Relaxed structures: Ir2NiCu2Al3

In Ir2NiCu2Al3, one Ni atom in 4 was replaced by Co, Pd or Pt. All runs used one cell of 32 atoms, in which the atoms and the lattice relaxed.

Ir2NiCu2Al3 (Cmm2), relaxed in r2SCAN:
{"group": "Cmm2", "cell": {"a": 5.199, "b": 7.611, "c": 5.231}, "sites": [["Al", "2a", 0, 0, 0.192], ["Al", "4c", 0.25, 0.25, 0.5135], ["Cu", "4c", 0.25, 0.25, 0.9996], ["Ir", "2a", 0, 0, 0.7005], ["Ir", "2b", 0, 0.5, 0.2903], ["Ni", "2b", 0, 0.5, 0.791]]}

Ir2NiCu2Al3 (Cmm2), relaxed in PBEsol:
{"group": "Cmm2", "cell": {"a": 5.189, "b": 7.593, "c": 5.219}, "sites": [["Al", "2a", 0, 0, 0.1914], ["Al", "4c", 0.25, 0.25, 0.5142], ["Cu", "4c", 0.25, 0.25, 0.9999], ["Ir", "2a", 0, 0, 0.701], ["Ir", "2b", 0, 0.5, 0.2887], ["Ni", "2b", 0, 0.5, 0.7907]]}

Co substituting for Ni in Ir2NiCu2Al3 (Cmm2), 1 in 4, spin-polarized, relaxed in r2SCAN:
{"group": "Fmm2", "cell": {"a": 10.36, "b": 15.371, "c": 10.434}, "sites": [["Al", "8c", 0, 0.2498, 0.8446], ["Al", "8d", 0.2498, 0, 0.8435], ["Al", "16e", 0.1249, 0.1254, 0.5068], ["Al", "16e", 0.1259, 0.1264, 0.0054], ["Co", "4a", 0, 0, 0.1524], ["Cu", "16e", 0.1246, 0.1247, 0.7499], ["Cu", "16e", 0.126, 0.1263, 0.2502], ["Ir", "4a", 0, 0, 0.3985], ["Ir", "4a", 0, 0, 0.9009], ["Ir", "8b", 0.25, 0.25, 0.3949], ["Ir", "8c", 0, 0.2499, 0.0995], ["Ir", "8d", 0.2492, 0, 0.0969], ["Ni", "4a", 0, 0, 0.6489], ["Ni", "8b", 0.25, 0.25, 0.1458]]}

Co substituting for Ni in Ir2NiCu2Al3 (Cmm2), 1 in 4, spin-polarized, relaxed in PBEsol:
{"group": "Fmm2", "cell": {"a": 10.33, "b": 15.327, "c": 10.403}, "sites": [["Al", "8c", 0, 0.2496, 0.8446], ["Al", "8d", 0.2485, 0, 0.8435], ["Al", "16e", 0.1252, 0.1243, 0.5071], ["Al", "16e", 0.1253, 0.127, 0.0061], ["Co", "4a", 0, 0, 0.1541], ["Cu", "16e", 0.1245, 0.1243, 0.7499], ["Cu", "16e", 0.1258, 0.1261, 0.2505], ["Ir", "4a", 0, 0, 0.3939], ["Ir", "4a", 0, 0, 0.9008], ["Ir", "8b", 0.25, 0.25, 0.3941], ["Ir", "8c", 0, 0.2491, 0.5996], ["Ir", "8d", 0.2453, 0, 0.0977], ["Ni", "4a", 0, 0, 0.6464], ["Ni", "8b", 0.25, 0.25, 0.1457]]}

Pd substituting for Ni in Ir2NiCu2Al3 (Cmm2), 1 in 4, relaxed in r2SCAN:
{"group": "Fmm2", "cell": {"a": 10.487, "b": 15.145, "c": 10.544}, "sites": [["Al", "8c", 0, 0.2495, 0.8476], ["Al", "8d", 0.247, 0, 0.3464], ["Al", "16e", 0.1246, 0.1276, 0.5073], ["Al", "16e", 0.1258, 0.1223, 0.0057], ["Cu", "16e", 0.1254, 0.1266, 0.7495], ["Cu", "16e", 0.1277, 0.1272, 0.2518], ["Ir", "4a", 0, 0, 0.4025], ["Ir", "4a", 0, 0, 0.8835], ["Ir", "8b", 0.25, 0.25, 0.3946], ["Ir", "8c", 0, 0.2474, 0.1009], ["Ir", "8d", 0.2396, 0, 0.6009], ["Ni", "4a", 0, 0, 0.647], ["Ni", "8b", 0.25, 0.25, 0.1433], ["Pd", "4a", 0, 0, 0.1424]]}

Pd substituting for Ni in Ir2NiCu2Al3 (Cmm2), 1 in 4, relaxed in PBEsol:
{"group": "Fmm2", "cell": {"a": 10.465, "b": 15.119, "c": 10.513}, "sites": [["Al", "8c", 0, 0.2493, 0.8474], ["Al", "8d", 0.2471, 0, 0.3461], ["Al", "16e", 0.1246, 0.1276, 0.5076], ["Al", "16e", 0.1258, 0.1224, 0.0061], ["Cu", "16e", 0.1255, 0.1264, 0.7496], ["Cu", "16e", 0.1274, 0.1271, 0.2519], ["Ir", "4a", 0, 0, 0.4012], ["Ir", "4a", 0, 0, 0.8832], ["Ir", "8b", 0.25, 0.25, 0.3936], ["Ir", "8c", 0, 0.2475, 0.1014], ["Ir", "8d", 0.24, 0, 0.6012], ["Ni", "4a", 0, 0, 0.6466], ["Ni", "8b", 0.25, 0.25, 0.1433], ["Pd", "4a", 0, 0, 0.1421]]}

Pt substituting for Ni in Ir2NiCu2Al3 (Cmm2), 1 in 4, relaxed in r2SCAN:
{"group": "Fmm2", "cell": {"a": 10.512, "b": 15.094, "c": 10.567}, "sites": [["Al", "8c", 0, 0.2491, 0.8485], ["Al", "8d", 0.2476, 0, 0.3475], ["Al", "16e", 0.1246, 0.1275, 0.5075], ["Al", "16e", 0.1255, 0.1217, 0.0058], ["Cu", "16e", 0.1257, 0.127, 0.7496], ["Cu", "16e", 0.1274, 0.1273, 0.2522], ["Ir", "4a", 0, 0, 0.4006], ["Ir", "4a", 0, 0, 0.8799], ["Ir", "8b", 0.25, 0.25, 0.3947], ["Ir", "8c", 0, 0.2476, 0.101], ["Ir", "8d", 0.2389, 0, 0.6023], ["Ni", "4a", 0, 0, 0.6455], ["Ni", "8b", 0.25, 0.25, 0.1428], ["Pt", "4a", 0, 0, 0.1404]]}

Pt substituting for Ni in Ir2NiCu2Al3 (Cmm2), 1 in 4, relaxed in PBEsol:
{"group": "Fmm2", "cell": {"a": 10.486, "b": 15.08, "c": 10.533}, "sites": [["Al", "8c", 0, 0.249, 0.848], ["Al", "8d", 0.2477, 0, 0.3471], ["Al", "16e", 0.1246, 0.1275, 0.5078], ["Al", "16e", 0.1256, 0.122, 0.0062], ["Cu", "16e", 0.1257, 0.1267, 0.7496], ["Cu", "16e", 0.1272, 0.1272, 0.2522], ["Ir", "4a", 0, 0, 0.3997], ["Ir", "4a", 0, 0, 0.88], ["Ir", "8b", 0.25, 0.25, 0.3936], ["Ir", "8c", 0, 0.2476, 0.1015], ["Ir", "8d", 0.2394, 0, 0.6024], ["Ni", "4a", 0, 0, 0.6453], ["Ni", "8b", 0.25, 0.25, 0.1429], ["Pt", "4a", 0, 0, 0.1406]]}
